Relaxed structures: Ru3PtPd2Si3

One point defect at a time was put into Ru3PtPd2Si3: Ru-on-Si antisite (site 3 of 3); Si-on-Pd antisite (3-fold site). The perfect cell has 36 atoms. Its lattice was held, and the atoms relaxed.

Ru3PtPd2Si3 (Pm), relaxed in r2SCAN:
{"group": "Pm", "cell": {"a": 6.095, "b": 3.771, "c": 6.165, "beta": 117.27}, "sites": [["Pd", "1a", 0.2598, 0, 0.2636], ["Pd", "1b", 0.9601, 0.5, 0.3742], ["Pt", "1a", 0.0018, 0, 0.7324], ["Ru", "1a", 0.7482, 0, 0.0025], ["Ru", "1b", 0.4195, 0.5, 0.9972], ["Ru", "1b", 0.5907, 0.5, 0.6298], ["Si", "1a", 0.3566, 0, 0.6799], ["Si", "1a", 0.6631, 0, 0.3334], ["Si", "1b", 0.0002, 0.5, 0.9869]]}

Ru3PtPd2Si3 (Pm), relaxed in PBEsol:
{"group": "Pm", "cell": {"a": 6.097, "b": 3.745, "c": 6.143, "beta": 117.91}, "sites": [["Pd", "1a", 0.2601, 0, 0.2612], ["Pd", "1b", 0.972, 0.5, 0.3821], ["Pt", "1a", 0.9984, 0, 0.7341], ["Ru", "1a", 0.7469, 0, 0.0024], ["Ru", "1b", 0.4178, 0.5, 0.9939], ["Ru", "1b", 0.5901, 0.5, 0.6264], ["Si", "1a", 0.3504, 0, 0.6766], ["Si", "1a", 0.6627, 0, 0.332], ["Si", "1b", 0.0016, 0.5, 0.9913]]}

A neutral Ru-on-Si antisite (site 3 of 3) in Ru3PtPd2Si3 (Pm), 36-atom cell, relaxed in r2SCAN:
36
Lattice="-6.3813 3.7708 -0.0414 -6.3813 -3.7708 -0.0414 0.0679 0 10.4685" pbc="T T T"
Si -6.215 1.885 -0.013
Ru -6.624 -1.885 0.236
Pt -11.708 -0.064 1.348
Pt -5.326 0.064 1.389
Ru -8.53 -1.885 1.648
Si -9.441 0.389 1.72
Si -3.06 -0.389 1.761
Ru -7.394 1.885 2.174
Pd -4.477 -1.885 3.222
Pd -4.491 1.885 3.271
Si -6.374 -3.733 3.504
Si -6.374 -0.038 3.504
Ru -8.632 -0.143 3.816
Ru -2.251 0.143 3.857
Ru -6.944 1.885 4.998
Si -9.352 1.885 5.093
Pd -11.131 0.037 5.185
Pd -4.75 -0.037 5.226
Si -9.471 -1.885 5.308
Ru -6.89 -1.885 5.415
Pt -8.662 0.033 6.545
Pt -2.281 -0.033 6.586
Si -6.291 -3.74 6.937
Si -6.291 -0.031 6.937
Ru -4.309 -1.885 7.418
Ru -4.538 1.885 7.371
Pd -7.326 1.885 8.118
Pd -7.545 -1.885 8.272
Si -9.727 -0.001 8.623
Si -3.345 0.001 8.665
Ru -11.991 0.09 9.129
Ru -5.61 -0.09 9.17
Ru -3.711 1.885 10.081
Ru -3.99 -1.885 10.24
Pd -1.693 -0.261 10.329
Pd -8.074 0.261 10.287

A neutral Ru-on-Si antisite (site 3 of 3) in Ru3PtPd2Si3 (Pm), 36-atom cell, relaxed in PBEsol:
36
Lattice="-6.3125 3.7454 -0.0272 -6.3125 -3.7454 -0.0272 0.0438 0 10.4877" pbc="T T T"
Si -6.162 1.873 -0.024
Ru -6.551 -1.873 0.256
Pt -11.564 -0.079 1.341
Pt -5.252 0.079 1.368
Ru -8.45 -1.873 1.682
Si -3.015 -0.428 1.795
Si -9.328 0.428 1.768
Ru -7.305 1.873 2.218
Pd -4.522 -1.873 3.233
Pd -4.481 1.873 3.272
Si -6.294 -3.69 3.497
Si -6.294 -0.055 3.497
Ru -8.536 -0.197 3.844
Ru -2.224 0.197 3.871
Ru -6.859 1.873 5.047
Si -9.255 1.873 5.052
Pd -11.012 0.042 5.211
Pd -4.699 -0.042 5.238
Si -9.411 -1.873 5.369
Ru -6.799 -1.873 5.506
Pt -2.271 -0.056 6.589
Pt -8.584 0.056 6.562
Si -12.545 0.002 6.93
Si -6.232 -0.002 6.958
Ru -4.315 -1.873 7.429
Ru -4.518 1.873 7.402
Pd -7.32 1.873 8.192
Pd -7.54 -1.873 8.324
Si -9.612 0.006 8.659
Si -3.3 -0.006 8.686
Ru -5.573 -0.099 9.189
Ru -11.885 0.099 9.162
Ru -3.683 1.873 10.111
Ru -3.959 -1.873 10.262
Pd -1.687 -0.25 10.382
Pd -8 0.25 10.355

A neutral Si-on-Pd antisite (3-fold site) in Ru3PtPd2Si3 (Pm), 36-atom cell, relaxed in r2SCAN (doubtful: the cell, or its vacuum, may be too small for this result):
36
Lattice="-6.3813 3.7708 -0.0414 -6.3813 -3.7708 -0.0414 0.0679 0 10.4685" pbc="T T T"
Si -6.337 -1.885 0.02
Pd -1.709 -0.053 0.028
Pd -8.091 0.053 -0.013
Si -6.307 1.885 0.002
Pt -11.81 0.032 1.364
Pt -5.429 -0.032 1.405
Si -9.537 -0.618 1.655
Si -3.156 0.618 1.696
Ru -7.454 -1.885 2.211
Ru -7.319 1.885 2.24
Si -3.285 -1.885 2.257
Pd -4.56 1.885 3.303
Si -6.554 -0.014 3.547
Si -0.172 0.014 3.589
Ru -8.881 0.081 3.748
Ru -2.5 -0.081 3.789
Ru -7.126 -1.885 5.067
Ru -7.016 1.885 5.127
Pd -4.89 -0.111 5.225
Pd -11.271 0.111 5.184
Si -9.535 1.885 5.26
Si -3.192 1.885 5.273
Pt -8.752 -0.022 6.562
Pt -2.371 0.022 6.603
Si -6.4 -3.723 6.94
Si -6.4 -0.047 6.94
Ru -4.409 -1.885 7.446
Ru -4.585 1.885 7.364
Pd -7.504 -1.885 8.296
Pd -7.468 1.885 8.257
Si -9.668 0.036 8.711
Si -3.287 -0.036 8.752
Ru -11.957 0.02 9.075
Ru -5.576 -0.02 9.116
Ru -3.835 1.885 10.17
Ru -3.848 -1.885 10.308

A neutral Si-on-Pd antisite (3-fold site) in Ru3PtPd2Si3 (Pm), 36-atom cell, relaxed in PBEsol (doubtful: the cell, or its vacuum, may be too small for this result):
36
Lattice="-6.3125 3.7454 -0.0272 -6.3125 -3.7454 -0.0272 0.0438 0 10.4877" pbc="T T T"
Si -6.274 -1.873 0.013
Pd -7.972 0.036 0.013
Pd -1.659 -0.036 0.04
Si -6.256 1.873 0.027
Pt -11.669 0.047 1.384
Pt -5.357 -0.047 1.412
Si -9.412 -0.612 1.673
Si -3.099 0.612 1.7
Ru -7.298 1.873 2.242
Ru -7.354 -1.873 2.251
Si -3.359 -1.873 2.336
Pd -4.554 1.873 3.297
Si -6.473 -0.007 3.562
Si -0.16 0.007 3.589
Ru -2.487 -0.063 3.806
Ru -8.8 0.063 3.778
Ru -7.035 -1.873 5.113
Ru -6.969 1.873 5.15
Pd -11.158 0.077 5.23
Si -3.179 -1.873 5.28
Pd -4.845 -0.077 5.258
Si -3.174 1.873 5.276
Pt -8.671 -0.007 6.575
Pt -2.358 0.007 6.602
Si -6.341 -0.024 6.976
Si -0.029 0.024 7.003
Ru -4.513 1.873 7.404
Ru -4.431 -1.873 7.462
Pd -7.478 -1.873 8.326
Pd -7.464 1.873 8.324
Si -9.545 0.031 8.741
Si -3.232 -0.031 8.768
Ru -11.835 0.011 9.114
Ru -5.523 -0.011 9.142
Ru -3.806 1.873 10.203
Ru -3.796 -1.873 10.323
